Trigonal PbTiCSe from first principles

This crystal was modelled from PbSnCSe (P3m1; itself made from GaN by substitution) by replacing Sn by Ti.

Structure relaxed by rev-vdW-DF2 in the program VASP.

Computing times, on virtual CPUs of a shared server
Method | k-points | One run
rev-vdW-DF2 (VASP) | 12×12×4 | 2.4 min on 1 CPU
r2SCAN+rVV10 (VASP) | 12×12×4 | 5.8 min on 1 CPU
One run is the wall time to compute the 4-atom cell from scratch, at fixed geometry with those k-points, plus any analysis of its bands, orbitals and charges, which differs between methods.

An atom moved by 0.9 Å as the cell relaxed, so its bonds may not be those that it was built with. A machine-learned potential finds that this structure, once disturbed, distorts and gains at least 69 meV per atom. The density of states is a broadened average over interpolated bands, and can be 20% or more from the value at the Fermi level itself. The formation energy's elemental references include diamond-cubic C. The Fermi velocity is from interpolated bands, which at times puts it 10 to 20% too low.

Method | Formation energy (eV/atom) | Volume per atom (Å³) | Density of states at E_F (states/eV per atom) | Mean Fermi velocity (10⁵ m/s)
rev-vdW-DF2 | 0.013 | 20.71 | 0.43 | 5.9

It has no band gap in rev-vdW-DF2, and the states at the Fermi level are mainly Se p.

data_PbTiCSe
_symmetry_space_group_name_H-M 'P3m1'
_symmetry_Int_Tables_number 156
_cell_length_a 3.319
_cell_length_b 3.319
_cell_length_c 8.685
_cell_angle_alpha 90
_cell_angle_beta 90
_cell_angle_gamma 120
loop_
_atom_site_label
_atom_site_fract_x
_atom_site_fract_y
_atom_site_fract_z
C1 0.3333 0.6667 0.9003
Se1 0 0 0.259
Ti1 0 0 0.9666
Pb1 0.3333 0.6667 0.6241